Orthorhombic Ca2CdAsSb from first principles

Ca2CdAsSb was derived from Ca2MgAsSb (Cmc21) by replacing Mg by Cd.

Structure relaxed by r2SCAN in our DFT code. Also run on that structure: the hybrid HSE06 (VASP). Relaxed separately: PBEsol (our DFT code).

Computing times, on virtual CPUs of a shared Intel Xeon server
Method | k-points | One run
r2SCAN (our DFT code) | 6×4×6 | 3.6 min on 2 CPUs
PBEsol (our DFT code) | 6×4×6 | 4.6 min on 1 CPU
r2SCAN+rVV10 (VASP) | 6×4×6 | not given
HSE06 (VASP) | 4×2×4 | not given
HISS+SOC (our DFT code) | 4×2×4 | 10 min on 8 CPUs
One run is the wall time to compute the 10-atom cell from scratch, at fixed geometry with those k-points, plus any analysis of its bands, orbitals and charges, which differs between methods.

Spin-orbit coupling is left out of the properties listed below, though the crystal holds Sb.

The crystal is orthorhombic (Cmc21). Its primitive cell in JSON:
{"lattice_angstrom": [[4.4363, 0.0, 0.0], [0.0, 0.0, 7.6101], [2.2181, -8.2852, 0.0]], "species": ["Cd", "Cd", "Ca", "Ca", "Ca", "Ca", "As", "As", "Sb", "Sb"], "fractional": [[0.4026, 0.6668, 0.1948], [0.5974, 0.1668, 0.8052], [0.0379, 0.496, 0.9243], [0.9621, 0.996, 0.0757], [0.2118, 0.8755, 0.5765], [0.7882, 0.3755, 0.4235], [0.179, 0.2631, 0.6421], [0.821, 0.7631, 0.3579], [0.4286, 0.2878, 0.1428], [0.5714, 0.7878, 0.8572]]}

At 0 K, r2SCAN finds no imaginary vibration at the zone centre.

Property | Method and value
Band gap (eV) | r2SCAN gives 1.12, HSE06 gives 1.35, PBEsol gives 0.72
Formation energy (eV/atom) | r2SCAN gives −1.044, PBEsol gives −0.882
Volume per atom (Å³) | r2SCAN gives 27.97, PBEsol gives 26.90
Harmonic-mean electron mass (m_e) | r2SCAN gives 0.165
Harmonic-mean hole mass (m_e) | r2SCAN gives 0.42

In r2SCAN the gap is direct; the valence edge is mainly Sb p and As p. r2SCAN+D4 in our DFT code has no result, as its dispersion term jumps near this geometry.